Relaxed structures from a DFT study of B on O's site in ZrO2 (P21/c)

They can include metastable forms and reference structures, such as a clean host or a free molecule. Learned potentials proposed many of the starting structures, and made any amorphous part.

A periodic cell (BO95Zr48, charge +1), relaxed in r2SCAN:
144
Lattice="-4.2916 10.4506 -5.2504 -4.2916 -10.4506 -5.2504 -6.8758 0 10.5295" pbc="T T T"
Zr -7.632 0.212 -9.1
O -9.142 1.335 -7.997
O -8.446 -1.111 -7.508
O -6.908 -4.281 -7.058
Zr -10.287 -0.179 -6.677
B -7.574 -0.256 -6.571
Zr -8.183 -2.911 -6.275
Zr -8.129 2.258 -6.291
O -6.335 3.337 -6.145
O -6.656 -1.316 -6.01
O -4.524 -9.17 -5.402
O -4.57 -3.932 -5.366
O -4.536 1.265 -5.378
O -4.548 6.475 -5.367
O -9.851 1.333 -5.275
O -9.288 -1.372 -5.045
O -7.322 -3.493 -4.468
O -7.387 1.795 -4.363
Zr -5.628 2.833 -4.151
Zr -5.702 8.009 -4.226
Zr -5.597 -7.621 -4.134
Zr -10.833 -2.401 -4.08
Zr -5.616 -2.38 -4.096
Zr -8.547 0.197 -3.765
Zr -8.537 -5.031 -3.691
Zr -3.402 -5.018 -3.716
Zr -3.396 0.228 -3.733
Zr -8.568 5.417 -3.724
Zr -3.397 5.467 -3.722
O -6.782 4.399 -3.48
O -6.812 -6.118 -3.429
O -11.991 -0.865 -3.401
O -6.828 -0.897 -3.399
O -10.109 -3.893 -2.714
O -4.979 -3.861 -2.732
O -10.126 1.341 -2.699
O -4.963 1.36 -2.74
O -4.963 6.692 -2.712
O -4.492 -6.584 -2.505
O -9.652 -1.346 -2.471
O -4.487 -1.334 -2.514
O -9.631 3.886 -2.492
O -4.484 3.918 -2.498
O -2.672 -4.394 -1.778
O -7.771 -4.338 -1.813
O -12.969 0.865 -1.751
O -7.792 0.862 -1.803
O -2.646 0.877 -1.822
O -7.794 6.093 -1.809
Zr -6.053 -5.482 -1.504
Zr -11.206 -0.209 -1.495
Zr -6.067 -0.201 -1.497
Zr -6.088 4.986 -1.515
Zr -8.961 -2.825 -1.084
Zr -3.859 -2.841 -1.11
Zr -8.975 2.376 -1.097
Zr -3.818 2.407 -1.088
Zr -8.963 7.627 -1.081
O -2.113 -1.754 -0.854
O -7.272 -6.94 -0.776
O -12.404 -1.742 -0.798
O -7.223 -1.738 -0.79
O -7.231 3.468 -0.821
O -2.089 3.502 -0.807
O -7.242 8.714 -0.787
O -5.41 -3.975 -0.102
O -10.548 -3.947 -0.097
O -10.549 1.277 -0.078
O -5.367 1.262 -0.091
O -5.406 6.439 -0.085
O -10.564 6.501 -0.09
O -10.078 -6.481 0.134
O -4.91 -6.519 0.125
O -10.063 -1.261 0.137
O -4.882 -1.274 0.139
O -4.904 3.938 0.135
O -10.06 3.961 0.131
O -13.387 -3.468 0.844
O -8.221 -3.469 0.843
O -3.104 -3.486 0.801
O -8.202 1.736 0.824
O -3.022 1.714 0.817
O -8.242 6.951 0.833
O -8.267 -8.682 0.87
O -13.379 1.787 0.887
Zr -11.63 -2.402 1.105
Zr -6.477 -2.392 1.123
Zr -6.472 2.824 1.121
Zr -11.634 2.86 1.12
Zr -6.508 -7.613 1.151
Zr -9.404 -4.995 1.542
Zr -9.373 0.223 1.524
Zr -9.412 5.437 1.547
Zr -4.194 0.21 1.563
O -7.681 -6.065 1.84
O -7.656 -0.864 1.828
O -12.757 -0.818 1.804
O -7.669 4.347 1.824
O -12.815 4.389 1.814
O -2.373 -0.874 1.873
O -10.985 -3.875 2.538
O -5.826 -3.88 2.528
O -5.793 1.333 2.523
O -10.984 1.353 2.536
O -10.991 6.563 2.542
O -10.508 -6.562 2.76
O -10.468 -1.352 2.755
O -5.322 -1.342 2.759
O -10.5 3.879 2.762
O -5.337 3.878 2.759
O -10.522 9.104 2.772
O -8.663 -4.358 3.481
O -8.659 0.872 3.462
O -3.459 0.888 3.462
O -8.651 6.098 3.464
Zr -11.94 -0.17 3.687
Zr -6.912 -0.219 3.748
Zr -6.913 5.012 3.742
Zr -12.074 -5.432 3.756
Zr -6.915 -5.43 3.751
Zr -12.097 4.977 3.753
Zr -9.832 -8.032 4.154
Zr -9.827 -2.847 4.181
Zr -9.82 2.417 4.178
Zr -4.678 2.387 4.176
Zr -9.838 7.607 4.168
O -8.093 -6.967 4.454
O -8.114 -1.736 4.459
O -8.104 3.492 4.458
O -6.276 1.275 5.15
O -10.923 -6.479 5.387
O -11.011 -1.286 5.352
O -5.784 -1.264 5.391
O -10.934 3.967 5.396
O -10.967 9.158 5.413
O -9.112 -3.469 6.112
O -9.099 1.758 6.099
Zr -7.355 -2.402 6.375
Zr -7.355 2.845 6.375
Zr -5.129 0.225 6.801
O -8.548 -0.861 7.067
O -8.551 4.375 7.088
O -6.702 1.351 7.777
Zr -7.798 -0.209 8.987

A periodic cell (BO95Zr48, charge +3), relaxed in r2SCAN:
144
Lattice="-4.2916 10.4506 -5.2504 -4.2916 -10.4506 -5.2504 -6.8758 0 10.5295" pbc="T T T"
Zr -7.7 0.132 -8.962
O -9.167 1.313 -7.918
O -8.75 -1.33 -7.759
O -6.951 -4.355 -7.077
Zr -10.381 -0.24 -6.761
O -6.216 2.995 -6.729
Zr -8.248 2.419 -6.351
Zr -8.14 -2.85 -6.346
O -6.44 -1.695 -6.044
O -4.544 -3.965 -5.376
O -4.521 6.475 -5.395
O -4.379 -9.17 -5.335
O -9.717 1.246 -5.334
O -4.524 1.192 -5.296
O -9.214 -1.279 -5.133
O -7.319 1.7 -4.579
O -7.363 -3.496 -4.444
O -7.371 6.979 -4.432
Zr -5.603 -7.614 -4.16
Zr -5.64 8.04 -4.168
Zr -10.781 -2.385 -4.134
Zr -5.635 -2.414 -4.127
Zr -5.589 2.715 -4.115
Zr -3.375 -5.009 -3.761
Zr -3.417 5.436 -3.753
Zr -8.553 -5.017 -3.737
Zr -8.541 0.198 -3.717
Zr -3.365 0.183 -3.702
Zr -8.526 5.425 -3.741
O -6.787 4.309 -3.58
O -6.803 -6.099 -3.464
O -6.804 -0.874 -3.434
O -11.969 -0.849 -3.413
O -4.977 6.567 -2.759
O -10.118 -3.876 -2.738
O -4.941 -3.88 -2.736
O -10.122 1.344 -2.707
O -4.95 1.338 -2.706
O -9.633 3.873 -2.55
O -4.496 -6.572 -2.545
O -9.633 -1.331 -2.506
O -4.477 -1.347 -2.5
O -4.471 3.86 -2.532
O -7.796 -4.355 -1.813
O -7.763 0.893 -1.843
O -2.613 0.858 -1.793
O -7.787 6.066 -1.835
O -2.677 -4.514 -1.738
O -12.983 0.872 -1.69
Zr -6.048 4.995 -1.555
Zr -6.082 -5.434 -1.547
Zr -11.224 -0.199 -1.5
Zr -6.049 -0.235 -1.508
Zr -8.976 -2.825 -1.104
Zr -3.814 -2.849 -1.102
Zr -8.953 2.398 -1.118
Zr -3.798 2.391 -1.084
Zr -8.976 7.615 -1.112
O -2.059 -1.789 -0.866
O -7.216 3.464 -0.863
O -7.229 -6.983 -0.814
O -12.399 -1.729 -0.781
O -7.238 -1.745 -0.814
O -2.045 3.465 -0.822
O -7.244 8.694 -0.82
O -5.398 -3.983 -0.11
O -10.555 -3.942 -0.107
O -5.368 1.254 -0.096
O -5.409 6.473 -0.125
O -10.573 1.292 -0.028
O -10.077 -6.481 0.108
O -4.882 -6.529 0.071
O -10.069 -1.263 0.115
O -4.896 -1.294 0.118
O -4.899 3.945 0.097
O -10.015 4.007 0.052
O -13.387 -3.475 0.847
O -8.224 -3.471 0.83
O -8.22 1.748 0.804
O -3.017 1.721 0.826
O -8.222 6.997 0.813
O -8.257 -8.693 0.858
Zr -11.542 2.961 1.044
Zr -6.518 -7.629 1.117
Zr -11.649 -2.401 1.109
Zr -6.472 -2.415 1.095
Zr -6.476 2.828 1.091
Zr -9.409 -4.988 1.517
Zr -9.351 0.178 1.502
Zr -4.251 0.213 1.53
O -13.411 1.943 1.496
Zr -9.357 5.47 1.515
O -12.683 4.561 1.663
O -7.685 -6.092 1.814
O -2.501 -0.869 1.803
O -7.659 -0.839 1.774
O -7.642 4.373 1.785
O -12.833 -0.852 1.877
O -10.978 -3.867 2.526
O -5.827 -3.894 2.513
O -5.841 1.345 2.519
O -10.973 6.569 2.533
O -10.518 -6.556 2.724
O -5.373 -1.341 2.745
O -11.397 1.488 2.696
O -10.422 3.876 2.692
O -5.337 3.876 2.736
O -10.493 -1.321 2.751
O -10.487 9.105 2.754
B -12.911 1.82 2.895
O -8.801 0.864 3.41
O -8.638 6.109 3.442
O -8.662 -4.377 3.473
O -3.507 0.867 3.452
Zr -12.029 5.053 3.643
Zr -12.099 -5.414 3.731
Zr -6.908 -5.42 3.701
Zr -6.931 -0.2 3.734
Zr -6.91 5.014 3.723
Zr -12.018 -0.331 3.818
Zr -9.882 -7.979 4.081
Zr -9.82 -2.843 4.177
Zr -9.855 2.42 4.217
Zr -4.693 2.4 4.155
Zr -9.822 7.619 4.169
O -8.102 -7.018 4.448
O -8.104 -1.728 4.428
O -8.132 3.497 4.438
O -6.26 -3.935 5.137
O -6.291 1.278 5.136
O -11.085 3.927 5.324
O -10.89 -6.489 5.365
O -10.916 -1.322 5.414
O -5.775 -1.244 5.362
O -10.938 9.176 5.386
O -9.116 -3.414 6.121
O -9.108 1.769 6.099
Zr -7.364 2.844 6.346
Zr -7.338 -2.386 6.353
Zr -5.125 0.211 6.797
O -8.487 -0.837 7.068
O -8.558 4.366 7.057
O -6.693 1.365 7.775
Zr -7.757 -0.22 9

A periodic cell (BO95Zr48, charge -2, atomic moments summing to 0.7 μB), relaxed in r2SCAN:
144
Lattice="-4.2916 10.4506 -5.2504 -4.2916 -10.4506 -5.2504 -6.8758 0 10.5295" pbc="T T T"
Zr -7.676 0.21 -8.932
O -8.779 -1.441 -7.815
O -6.97 -4.462 -7.021
Zr -10.207 -0.167 -6.771
B -7.36 0.377 -6.497
Zr -8.072 -2.851 -6.358
Zr -8.175 2.383 -6.294
O -6.207 -2.013 -6.164
O -6.352 3.42 -6.089
O -4.536 -9.178 -5.379
O -4.529 6.483 -5.366
O -4.501 -4.004 -5.344
O -9.858 1.333 -5.299
O -4.511 1.291 -5.328
O -9.197 -1.32 -5.147
O -7.376 -3.46 -4.395
Zr -5.631 -7.602 -4.162
Zr -10.766 -2.373 -4.152
Zr -5.604 -2.428 -4.161
O -7.546 2.049 -4.175
Zr -5.628 8.045 -4.151
Zr -5.662 2.833 -4.141
Zr -8.438 0.249 -3.861
Zr -8.556 -5.007 -3.719
Zr -3.381 -5.024 -3.712
Zr -3.387 0.217 -3.721
Zr -3.391 5.428 -3.726
Zr -8.546 5.453 -3.714
O -6.823 -6.079 -3.451
O -6.746 -0.851 -3.495
O -6.746 4.478 -3.483
O -11.964 -0.866 -3.423
O -5.075 -9.058 -2.808
O -10.129 -3.882 -2.728
O -4.958 -3.881 -2.733
O -10.124 1.342 -2.704
O -4.976 1.336 -2.735
O -4.953 6.547 -2.737
O -4.495 -6.548 -2.529
O -9.617 -1.346 -2.534
O -4.463 -1.35 -2.501
O -9.627 3.888 -2.486
O -4.487 3.853 -2.519
O -7.805 -4.358 -1.794
O -2.642 -4.375 -1.777
O -7.795 0.812 -1.795
O -12.94 0.856 -1.759
O -2.642 0.855 -1.798
O -7.796 6.087 -1.773
Zr -6.063 -5.442 -1.518
Zr -11.175 -0.217 -1.525
Zr -6.056 -0.222 -1.519
Zr -6.045 5.016 -1.526
Zr -8.976 -2.821 -1.105
Zr -3.822 -2.829 -1.095
Zr -8.955 2.36 -1.12
Zr -3.828 2.383 -1.1
Zr -8.938 7.645 -1.08
O -2.075 3.453 -0.853
O -7.261 -6.943 -0.796
O -12.375 -1.755 -0.795
O -7.223 -1.766 -0.828
O -2.081 -1.752 -0.83
O -7.22 3.458 -0.847
O -7.217 8.731 -0.813
O -10.55 -3.947 -0.093
O -5.406 -3.938 -0.11
O -10.549 1.268 -0.082
O -5.402 1.26 -0.109
O -10.538 6.5 -0.091
O -5.388 6.479 -0.108
O -10.066 -6.482 0.13
O -4.965 -6.435 0.136
O -10.05 -1.262 0.107
O -4.908 -1.262 0.128
O -10.056 3.956 0.136
O -4.912 3.951 0.117
O -8.225 -3.472 0.836
O -3.099 -3.446 0.841
O -8.218 1.74 0.825
O -3.094 1.764 0.818
O -8.217 6.974 0.842
O -8.262 -8.669 0.872
O -13.391 -3.452 0.891
O -13.395 1.78 0.912
Zr -6.484 -7.619 1.146
Zr -11.634 -2.376 1.142
Zr -6.481 -2.392 1.112
Zr -11.631 2.826 1.136
Zr -6.485 2.82 1.103
Zr -9.401 -5.002 1.547
Zr -9.402 5.446 1.543
Zr -9.412 0.211 1.55
Zr -4.218 0.22 1.553
O -7.676 -6.073 1.845
O -7.655 -0.855 1.809
O -2.49 -0.854 1.804
O -12.76 -0.786 1.817
O -12.797 4.374 1.828
O -7.664 4.357 1.811
O -10.993 -3.906 2.542
O -5.824 -3.87 2.531
O -5.822 1.345 2.522
O -10.971 6.569 2.542
O -10.98 1.341 2.561
O -10.42 -1.401 2.717
O -5.346 3.875 2.75
O -10.482 -6.589 2.763
O -5.338 -1.341 2.756
O -10.485 3.875 2.767
O -10.488 9.101 2.768
O -8.653 -4.355 3.479
O -8.646 0.867 3.464
O -3.477 0.874 3.462
O -8.655 6.083 3.482
Zr -12.058 -5.46 3.748
Zr -6.911 -0.221 3.742
Zr -6.911 5.007 3.745
Zr -6.91 -5.441 3.755
Zr -12.098 -0.206 3.807
Zr -12.075 4.985 3.767
Zr -9.83 -8.07 4.191
Zr -9.841 -2.834 4.17
Zr -9.835 2.387 4.187
Zr -4.657 2.381 4.161
Zr -9.826 7.629 4.189
O -8.091 -1.75 4.449
O -8.09 3.473 4.445
O -8.09 -6.978 4.463
O -6.256 1.266 5.149
O -10.913 -6.502 5.382
O -10.9 -1.269 5.408
O -5.769 -1.263 5.39
O -10.914 3.961 5.391
O -10.927 9.172 5.389
O -9.078 -3.475 6.115
O -9.061 1.74 6.103
Zr -7.346 -2.398 6.378
Zr -7.329 2.828 6.37
Zr -5.106 0.222 6.8
O -8.515 -0.861 7.081
O -8.51 4.362 7.058
O -6.68 1.337 7.786
Zr -7.768 -0.22 9.017

A periodic cell (BO95Zr48, atomic moments summing to 0.6 μB), relaxed in r2SCAN:
144
Lattice="-4.2916 10.4506 -5.2504 -4.2916 -10.4506 -5.2504 -6.8758 0 10.5295" pbc="T T T"
Zr -7.674 0.159 -8.993
O -9.21 1.331 -7.989
O -8.813 -1.435 -7.813
O -6.9 -4.256 -7.072
Zr -10.28 -0.202 -6.749
Zr -8.222 -2.876 -6.359
B -7.315 0.035 -6.329
Zr -8.102 2.251 -6.259
O -6.722 -1.283 -6.079
O -6.333 3.361 -6.105
O -4.548 -9.178 -5.37
O -4.575 -3.927 -5.367
O -4.546 6.491 -5.361
O -9.845 1.306 -5.295
O -4.495 1.29 -5.349
O -9.286 -1.345 -5.106
O -7.334 -3.462 -4.491
O -7.47 1.927 -4.227
Zr -5.656 8.045 -4.157
Zr -5.605 -7.623 -4.129
Zr -10.823 -2.387 -4.115
Zr -5.626 -2.396 -4.096
Zr -5.637 2.837 -4.127
Zr -8.532 0.214 -3.787
Zr -8.528 -5.006 -3.711
Zr -3.405 -5.023 -3.705
Zr -3.392 0.23 -3.717
Zr -8.558 5.431 -3.722
Zr -3.397 5.456 -3.728
O -6.769 4.43 -3.478
O -6.807 -6.096 -3.437
O -11.99 -0.863 -3.414
O -6.806 -0.871 -3.429
O -10.114 -3.886 -2.73
O -4.975 -3.86 -2.73
O -10.136 1.339 -2.703
O -4.975 1.344 -2.734
O -4.992 6.535 -2.728
O -4.49 -6.592 -2.505
O -9.648 -1.348 -2.503
O -4.482 -1.342 -2.509
O -9.636 3.881 -2.492
O -4.479 3.878 -2.5
O -2.673 -4.396 -1.764
O -7.772 -4.335 -1.822
O -7.818 0.824 -1.772
O -2.647 0.872 -1.809
O -7.815 6.074 -1.784
O -12.966 0.862 -1.75
Zr -6.045 -5.48 -1.505
Zr -11.202 -0.211 -1.507
Zr -6.074 -0.207 -1.503
Zr -6.083 4.989 -1.52
Zr -8.967 -2.826 -1.098
Zr -3.836 -2.828 -1.083
Zr -8.975 2.372 -1.103
Zr -3.82 2.401 -1.082
Zr -8.971 7.626 -1.088
O -7.271 -6.937 -0.783
O -7.23 -1.755 -0.808
O -12.396 -1.745 -0.797
O -2.096 -1.749 -0.827
O -7.232 3.451 -0.83
O -2.096 3.507 -0.808
O -7.255 8.711 -0.815
O -5.406 -3.968 -0.103
O -10.549 -3.945 -0.102
O -10.556 1.273 -0.079
O -5.39 1.27 -0.096
O -10.572 6.497 -0.089
O -5.415 6.466 -0.102
O -10.074 -6.478 0.138
O -4.919 -6.503 0.125
O -10.059 -1.26 0.12
O -4.912 -1.267 0.128
O -10.071 3.956 0.134
O -4.912 3.955 0.129
O -13.382 -3.471 0.84
O -8.226 -3.477 0.837
O -3.108 -3.457 0.843
O -8.215 1.747 0.834
O -3.06 1.751 0.832
O -8.25 6.963 0.835
O -8.267 -8.679 0.868
O -13.404 1.754 0.929
Zr -6.493 -7.624 1.139
Zr -11.633 -2.395 1.11
Zr -6.482 -2.4 1.116
Zr -11.653 2.843 1.125
Zr -6.479 2.832 1.118
Zr -9.4 -5.004 1.544
Zr -9.372 0.218 1.519
Zr -9.418 5.439 1.545
Zr -4.233 0.221 1.554
O -7.681 -6.081 1.847
O -7.658 -0.86 1.816
O -2.508 -0.853 1.811
O -12.774 -0.832 1.844
O -12.82 4.383 1.831
O -7.673 4.352 1.82
O -10.983 -3.887 2.534
O -5.838 -3.883 2.529
O -5.828 1.349 2.536
O -10.974 1.355 2.538
O -10.994 6.562 2.544
O -10.443 -1.375 2.735
O -10.505 -6.574 2.775
O -5.35 -1.342 2.758
O -10.504 3.878 2.767
O -5.335 3.887 2.753
O -10.518 9.102 2.761
O -8.663 -4.364 3.484
O -8.671 0.863 3.471
O -3.479 0.884 3.464
O -8.653 6.093 3.463
Zr -11.903 -0.137 3.712
Zr -6.907 5.017 3.737
Zr -12.08 -5.434 3.757
Zr -6.917 -5.446 3.753
Zr -6.922 -0.216 3.753
Zr -12.094 4.984 3.769
Zr -9.848 -8.06 4.189
Zr -9.831 -2.852 4.175
Zr -9.805 2.43 4.19
Zr -4.676 2.388 4.174
Zr -9.84 7.614 4.168
O -8.111 -6.979 4.471
O -8.12 -1.738 4.46
O -8.093 3.496 4.463
O -6.275 1.273 5.159
O -10.928 -6.477 5.395
O -11.026 -1.281 5.352
O -5.792 -1.264 5.388
O -10.923 3.975 5.397
O -10.935 9.174 5.38
O -9.118 -3.472 6.116
O -9.076 1.757 6.113
Zr -7.359 -2.401 6.379
Zr -7.341 2.842 6.39
Zr -5.128 0.226 6.802
O -8.553 -0.869 7.077
O -8.543 4.367 7.097
O -6.699 1.345 7.792
Zr -7.788 -0.216 9.004

A periodic cell (BO95Zr48, charge +2, atomic moments summing to 0.6 μB), relaxed in r2SCAN:
144
Lattice="-4.2916 10.4506 -5.2504 -4.2916 -10.4506 -5.2504 -6.8758 0 10.5295" pbc="T T T"
Zr -7.641 0.222 -9.105
O -9.12 1.352 -7.982
O -8.448 -1.11 -7.482
O -6.908 -4.287 -7.059
Zr -10.364 -0.198 -6.688
B -7.487 -0.356 -6.623
Zr -8.188 -2.938 -6.272
Zr -8.143 2.349 -6.301
O -6.335 3.317 -6.171
O -6.624 -1.361 -6.033
O -4.52 -9.173 -5.396
O -4.568 -3.93 -5.364
O -4.523 1.265 -5.376
O -4.543 6.476 -5.366
O -9.77 1.286 -5.303
O -9.266 -1.331 -5.054
O -9.186 3.909 -5.138
O -7.325 -3.494 -4.463
O -7.376 1.768 -4.394
Zr -5.621 2.825 -4.152
Zr -5.7 7.996 -4.24
Zr -5.599 -7.616 -4.14
Zr -10.822 -2.395 -4.081
Zr -5.61 -2.386 -4.093
Zr -8.542 -5.035 -3.688
Zr -3.391 -5.018 -3.719
Zr -8.544 0.202 -3.71
Zr -3.384 0.234 -3.725
Zr -8.568 5.416 -3.72
Zr -3.39 5.459 -3.726
O -6.786 4.387 -3.489
O -6.811 -6.114 -3.429
O -11.979 -0.864 -3.401
O -6.823 -0.898 -3.401
O -10.108 -3.884 -2.712
O -4.978 -3.859 -2.736
O -10.122 1.339 -2.7
O -4.963 1.363 -2.74
O -4.963 6.688 -2.714
O -4.486 -6.575 -2.499
O -9.648 -1.34 -2.464
O -4.481 -1.338 -2.52
O -9.626 3.88 -2.506
O -4.483 3.917 -2.5
O -2.669 -4.406 -1.773
O -7.774 -4.346 -1.809
O -7.788 0.862 -1.789
O -2.641 0.873 -1.816
O -7.792 6.09 -1.814
O -12.969 0.863 -1.747
Zr -6.061 -5.474 -1.509
Zr -11.214 -0.209 -1.485
Zr -6.054 -0.208 -1.499
Zr -6.092 4.979 -1.522
Zr -8.955 -2.824 -1.08
Zr -3.858 -2.847 -1.117
Zr -8.975 2.387 -1.094
Zr -3.809 2.408 -1.089
Zr -8.973 7.617 -1.085
O -2.106 -1.765 -0.859
O -7.251 -6.965 -0.786
O -12.4 -1.744 -0.793
O -7.215 -1.742 -0.791
O -7.226 3.467 -0.821
O -2.085 3.503 -0.807
O -7.241 8.707 -0.79
O -5.406 -3.988 -0.101
O -10.543 -3.944 -0.091
O -10.537 1.275 -0.079
O -5.362 1.26 -0.092
O -5.412 6.443 -0.082
O -10.558 6.498 -0.089
O -10.066 -6.485 0.133
O -10.058 -1.263 0.137
O -4.875 -1.279 0.132
O -4.904 3.936 0.132
O -10.048 3.962 0.123
O -13.381 -3.469 0.844
O -8.216 -3.473 0.845
O -3.102 -3.487 0.801
O -8.198 1.74 0.824
O -3.018 1.71 0.823
O -8.235 6.957 0.832
O -8.246 -8.704 0.857
O -13.376 1.789 0.906
Zr -6.507 -7.631 1.14
Zr -11.63 -2.402 1.108
Zr -6.471 -2.399 1.123
Zr -6.468 2.823 1.124
Zr -11.616 2.855 1.112
Zr -9.396 -5.001 1.541
Zr -9.357 0.22 1.522
Zr -4.208 0.21 1.544
Zr -9.401 5.437 1.546
O -7.668 -6.084 1.83
O -7.642 -0.862 1.823
O -12.758 -0.811 1.818
O -7.658 4.35 1.824
O -12.801 4.39 1.803
O -2.362 -0.871 1.868
O -10.976 -3.875 2.538
O -5.826 -3.885 2.532
O -5.787 1.335 2.525
O -10.973 1.35 2.538
O -10.985 6.556 2.544
O -10.503 -6.563 2.761
O -10.451 -1.356 2.756
O -5.315 -1.343 2.757
O -10.491 3.876 2.755
O -5.333 3.882 2.759
O -10.514 9.102 2.775
O -8.657 -4.374 3.48
O -8.657 0.868 3.466
O -3.472 0.878 3.462
O -8.646 6.098 3.464
Zr -6.909 -5.438 3.746
Zr -11.888 -0.172 3.691
Zr -12.086 4.983 3.741
Zr -6.908 5.018 3.745
Zr -12.068 -5.434 3.756
Zr -6.91 -0.22 3.752
Zr -9.83 -8.031 4.155
Zr -9.812 -2.856 4.183
Zr -9.805 2.424 4.181
Zr -4.688 2.398 4.18
Zr -9.833 7.608 4.168
O -8.084 -6.979 4.449
O -8.101 -1.746 4.456
O -8.094 3.495 4.459
O -6.268 1.274 5.152
O -10.918 -6.479 5.389
O -10.997 -1.283 5.354
O -5.777 -1.267 5.389
O -10.943 3.966 5.388
O -10.959 9.165 5.424
O -9.108 -3.466 6.116
O -9.094 1.767 6.103
Zr -7.349 -2.4 6.381
Zr -7.348 2.842 6.379
Zr -5.13 0.218 6.806
O -8.54 -0.856 7.065
O -8.544 4.376 7.087
O -6.696 1.351 7.778
Zr -7.792 -0.211 8.983

A periodic cell (BO95Zr48, charge +5), relaxed in r2SCAN:
144
Lattice="-4.2916 10.4506 -5.2504 -4.2916 -10.4506 -5.2504 -6.8758 0 10.5295" pbc="T T T"
Zr -7.714 0.128 -9.006
O -9.087 1.332 -7.954
O -8.771 -1.368 -7.752
O -6.877 -4.171 -7.092
Zr -10.37 -0.213 -6.766
O -6.889 0.581 -6.524
Zr -8.304 -2.886 -6.391
Zr -8.137 2.486 -6.346
O -6.358 3.445 -6.073
O -4.527 -9.191 -5.359
O -4.571 -3.943 -5.358
O -4.526 6.499 -5.365
O -9.646 1.27 -5.323
O -4.96 1.082 -5.195
O -9.254 -1.296 -5.15
B -6.445 0.629 -5.089
O -9.174 3.916 -5.146
O -7.33 -3.323 -4.526
O -7.238 1.67 -4.435
O -7.379 6.965 -4.441
O -6.659 -0.603 -4.349
Zr -5.601 -7.616 -4.156
Zr -5.667 8.05 -4.169
Zr -5.532 -2.509 -4.136
Zr -10.849 -2.398 -4.14
Zr -5.536 2.966 -4.074
Zr -8.517 -4.993 -3.724
Zr -3.352 -5.027 -3.73
Zr -8.708 0.166 -3.722
Zr -3.416 0.212 -3.67
Zr -8.572 5.446 -3.718
Zr -3.361 5.497 -3.731
O -6.783 -6.056 -3.472
O -11.99 -0.882 -3.399
O -6.832 4.339 -3.441
O -10.095 -3.856 -2.744
O -4.933 -3.869 -2.73
O -10.139 1.35 -2.728
O -4.979 1.417 -2.66
O -5.009 6.56 -2.735
O -4.636 -1.307 -2.562
O -4.491 -6.563 -2.512
O -9.63 -1.318 -2.541
O -9.634 3.873 -2.52
O -4.454 3.951 -2.493
O -7.753 -4.312 -1.864
O -7.77 0.796 -1.911
O -2.636 -4.363 -1.804
O -12.969 0.894 -1.79
O -2.658 0.878 -1.834
O -7.809 6.093 -1.814
Zr -6.076 -5.444 -1.524
Zr -11.247 -0.197 -1.497
Zr -6.109 4.99 -1.511
Zr -6.005 -0.107 -1.42
Zr -8.938 -2.8 -1.115
Zr -3.824 -2.833 -1.089
Zr -8.962 2.39 -1.114
Zr -3.797 2.44 -1.065
Zr -8.999 7.625 -1.107
O -7.184 -1.727 -0.936
O -7.25 -6.941 -0.801
O -2.115 -1.731 -0.825
O -7.217 3.439 -0.836
O -2.079 3.523 -0.811
O -7.257 8.715 -0.82
O -12.456 -1.654 -0.721
O -5.395 -3.974 -0.114
O -10.531 -3.934 -0.118
O -10.528 1.272 -0.095
O -5.369 1.282 -0.05
O -10.57 6.49 -0.105
O -5.409 6.476 -0.116
O -10.095 -6.489 0.136
O -10.055 -1.266 0.064
O -4.889 -1.252 0.119
O -10.049 3.94 0.099
O -4.912 3.969 0.128
O -8.228 -8.724 0.815
O -13.332 -3.515 0.779
O -8.203 -3.469 0.79
O -8.17 1.728 0.771
O -3.023 1.742 0.815
O -8.237 6.956 0.799
O -13.342 1.638 0.95
Zr -6.524 -7.614 1.108
Zr -11.603 -2.439 1.068
Zr -6.462 -2.405 1.085
Zr -11.64 2.836 1.092
Zr -6.472 2.859 1.132
Zr -9.387 -5.01 1.523
Zr -9.306 0.206 1.459
Zr -9.412 5.444 1.517
Zr -4.234 0.232 1.562
O -7.675 -6.103 1.825
O -7.609 -0.847 1.757
O -2.49 -0.847 1.818
O -12.821 4.339 1.834
O -7.67 4.357 1.812
O -12.9 -1.038 2.074
O -10.966 -3.895 2.521
O -5.84 -3.877 2.509
O -10.987 6.563 2.523
O -10.388 -1.381 2.637
O -10.954 1.341 2.562
O -5.814 1.375 2.55
O -5.333 -1.331 2.746
O -10.491 3.884 2.732
O -5.312 3.931 2.745
O -10.513 -6.586 2.753
O -8.647 -4.389 3.448
O -8.662 0.866 3.426
O -3.461 0.919 3.445
O -8.626 6.137 3.421
Zr -11.8 -0.186 3.548
Zr -6.91 -5.458 3.742
Zr -12.066 -5.431 3.732
Zr -6.907 -0.21 3.737
Zr -12.069 5.018 3.739
Zr -6.886 5.061 3.709
Zr -9.783 -2.866 4.137
Zr -9.717 2.489 4.125
Zr -9.839 7.614 4.148
Zr -9.853 -8.057 4.178
Zr -4.702 2.412 4.17
O -8.109 -1.734 4.427
O -8.067 3.494 4.42
O -8.121 -6.98 4.485
O -11.066 -1.338 5.208
O -6.293 1.279 5.164
O -10.913 -6.488 5.386
O -5.79 -1.265 5.376
O -10.907 3.952 5.377
O -10.946 9.185 5.391
O -9.244 1.758 6.029
O -9.107 -3.478 6.071
Zr -7.355 -2.397 6.362
Zr -7.359 2.831 6.387
Zr -5.14 0.223 6.789
O -8.61 -0.894 7.073
O -8.561 4.342 7.097
O -6.734 1.344 7.777
O -6.248 -1.339 8
Zr -7.794 -0.216 8.992
